Relaxed structures: MgZnTe2

Films of MgZnTe2 were cut with (010) or (100) faces. Each has the bulk's composition, and bare surfaces. Indices refer to the conventional cell of the ordered crystal (Pna21). On the hexagonal axes of the simpler crystal in which Mg and Zn aren't told apart, (010) is of the type {11-20} and (100) is of the type {10-10}. The in-plane lattice was held at the bulk's, and all atoms relaxed.

The (100) surface of MgZnTe2 (Pna21), 11.4 Å film, relaxed in HSE06:
24
Lattice="8.9323 0 0 0 7.2962 0 0 0 22.0471" pbc="T T F"
Te 3.3 0.748 6.25
Te 7.894 0.926 6.364
Mg 3.334 3.268 7.145
Zn 7.844 3.304 7.226
Mg 5.584 0.139 7.706
Zn 1.143 0.175 7.655
Te 1.058 4.693 7.779
Te 5.653 4.574 7.921
Te 1.192 0.944 10.255
Te 5.52 1.054 10.383
Mg 1.098 3.753 10.432
Zn 5.587 3.732 10.484
Zn 3.346 0.084 11.564
Mg 7.834 0.105 11.615
Te 3.412 4.702 11.664
Te 7.74 4.593 11.792
Te 3.279 0.926 14.126
Te 7.874 1.045 14.268
Mg 3.348 3.787 14.341
Zn 7.789 3.824 14.392
Zn 1.088 6.952 14.822
Mg 5.599 6.916 14.903
Te 1.038 4.574 15.683
Te 5.632 4.396 15.797

The (100) surface of MgZnTe2 (Pna21), 11.4 Å film, relaxed in PBEsol:
24
Lattice="8.8675 0 0 0 7.2368 0 0 0 22.0471" pbc="T T F"
Te 3.273 0.704 6.266
Te 7.862 0.921 6.407
Mg 3.303 3.195 7.248
Zn 7.793 3.266 7.301
Mg 5.55 0.15 7.746
Zn 1.15 0.174 7.689
Te 1.039 4.679 7.791
Te 5.627 4.536 7.965
Te 1.208 0.942 10.243
Te 5.47 1.069 10.406
Mg 1.075 3.743 10.434
Zn 5.546 3.712 10.488
Zn 3.322 0.093 11.559
Mg 7.792 0.125 11.614
Te 3.398 4.687 11.641
Te 7.659 4.56 11.804
Te 3.241 0.917 14.082
Te 7.829 1.061 14.256
Mg 3.317 3.768 14.302
Zn 7.718 3.792 14.359
Zn 1.075 6.884 14.746
Mg 5.565 6.814 14.799
Te 1.005 4.54 15.64
Te 5.595 4.323 15.781

The (100) surface of MgZnTe2 (Pna21), 11.4 Å film, relaxed in r2SCAN:
24
Lattice="8.9118 0 0 0 7.2864 0 0 0 22.0471" pbc="T T F"
Te 3.29 0.736 6.264
Te 7.885 0.933 6.392
Mg 3.324 3.262 7.149
Zn 7.829 3.297 7.257
Mg 5.573 0.135 7.727
Zn 1.146 0.177 7.673
Te 1.05 4.697 7.769
Te 5.647 4.565 7.93
Te 1.197 0.94 10.26
Te 5.503 1.06 10.4
Mg 1.093 3.749 10.421
Zn 5.573 3.726 10.481
Zn 3.339 0.082 11.566
Mg 7.819 0.106 11.626
Te 3.409 4.703 11.648
Te 7.715 4.583 11.787
Te 3.265 0.921 14.117
Te 7.862 1.054 14.279
Mg 3.339 3.778 14.32
Zn 7.766 3.82 14.374
Zn 1.083 6.94 14.79
Mg 5.588 6.905 14.898
Te 1.026 4.576 15.655
Te 5.622 4.379 15.783
